Relaxed structures: RbKCu2O4

Films of RbKCu2O4 with (010) faces were cut to different thicknesses. Each has the bulk's composition, and bare surfaces. Indices refer to the conventional cell of the ordered crystal (Amm2). The in-plane lattice was held at the bulk's, and all atoms relaxed.

The (010) surface of RbKCu2O4 (Amm2), 4.7 Å film, relaxed in PBEsol (Quantum ESPRESSO):
16
Lattice="11.5934 0 0 0 5.4143 0 0 0 15.3381" pbc="T T F"
Rb 2.602 0 6.101
K 8.953 2.707 6.466
Cu 5.797 0 7.218
O 4.595 1.362 7.167
Cu 5.812 2.707 7.215
O 4.595 4.052 7.167
O 7.011 1.346 7.308
O 7.011 4.069 7.308
O 1.214 1.346 8.031
O 1.214 4.069 8.031
Cu 0 0 8.12
Cu 0.015 2.707 8.123
O 10.391 1.362 8.171
O 10.391 4.052 8.171
K 3.156 2.707 8.873
Rb 8.399 0 9.237

The (010) surface of RbKCu2O4 (Amm2), 7.0 Å film, relaxed in PBEsol (Quantum ESPRESSO):
24
Lattice="11.5934 0 0 0 5.4143 0 0 0 17.6763" pbc="T T F"
Rb 2.4 0 6.484
Cu 5.794 0 6.546
O 7.023 1.343 6.534
Cu 5.815 2.707 6.548
O 7.023 4.071 6.534
O 4.591 1.367 6.642
O 4.591 4.047 6.642
K 9.097 2.707 6.672
Rb 7.959 0 8.838
Cu 11.579 0 8.838
O 1.232 1.33 8.838
O 10.384 1.383 8.838
Cu 0.04 2.707 8.838
K 3.641 2.707 8.838
O 10.384 4.031 8.838
O 1.232 4.084 8.838
O 4.591 1.367 11.034
K 9.097 2.707 11.004
O 4.591 4.047 11.034
Cu 5.794 0 11.13
O 7.023 1.343 11.143
Cu 5.815 2.707 11.128
O 7.023 4.071 11.143
Rb 2.4 0 11.193

The (010) surface of RbKCu2O4 (Amm2), 9.4 Å film, relaxed in PBEsol (Quantum ESPRESSO):
32
Lattice="11.5934 0 0 0 5.4143 0 0 0 20.0144" pbc="T T F"
Rb 2.429 0 6.345
K 9.094 2.707 6.622
O 7.019 1.342 6.744
O 7.019 4.073 6.744
Cu 5.793 0 6.758
O 4.591 1.366 6.845
Cu 5.815 2.707 6.757
O 4.591 4.048 6.845
Cu 11.574 0 8.611
O 1.226 1.333 8.562
Cu 0.033 2.707 8.617
O 1.226 4.081 8.562
O 10.382 1.381 8.653
O 10.382 4.033 8.653
K 3.553 2.707 8.93
Rb 8.024 0 9.02
Rb 2.227 0 10.994
K 9.35 2.707 11.085
Cu 5.777 0 11.403
O 4.585 1.381 11.361
Cu 5.83 2.707 11.398
O 4.585 4.033 11.361
O 7.022 1.333 11.453
O 7.022 4.081 11.453
O 10.388 1.366 13.169
O 10.388 4.048 13.169
Cu 11.59 0 13.256
O 1.222 1.342 13.27
Cu 0.018 2.707 13.257
O 1.222 4.073 13.27
K 3.297 2.707 13.392
Rb 8.225 0 13.669

The (010) surface of RbKCu2O4 (Amm2), 11.7 Å film, relaxed in PBEsol (Quantum ESPRESSO):
40
Lattice="11.5934 0 0 0 5.4143 0 0 0 22.3526" pbc="T T F"
Rb 2.407 0 6.41
Cu 5.794 0 6.622
O 7.022 1.343 6.593
Cu 5.816 2.707 6.624
O 7.022 4.072 6.593
O 4.593 1.367 6.73
K 9.099 2.707 6.674
O 4.593 4.047 6.73
Cu 11.581 0 8.74
O 1.233 1.331 8.695
Cu 0.042 2.707 8.743
O 1.233 4.083 8.695
O 10.39 1.383 8.785
O 10.39 4.031 8.785
Rb 8.011 0 8.872
K 3.575 2.707 8.858
Rb 2.219 0 11.176
Cu 5.76 0 11.176
O 7.007 1.338 11.176
O 4.566 1.38 11.176
Cu 5.811 2.707 11.176
K 9.334 2.707 11.176
O 4.566 4.035 11.176
O 7.007 4.076 11.176
Rb 8.011 0 13.48
K 3.575 2.707 13.494
Cu 11.581 0 13.613
O 10.39 1.383 13.567
Cu 0.042 2.707 13.609
O 10.39 4.031 13.567
O 1.233 1.331 13.657
O 1.233 4.083 13.657
O 4.593 1.367 15.623
O 4.593 4.047 15.623
Cu 5.794 0 15.73
Cu 5.816 2.707 15.729
K 9.099 2.707 15.678
O 7.022 1.343 15.759
O 7.022 4.072 15.759
Rb 2.407 0 15.942
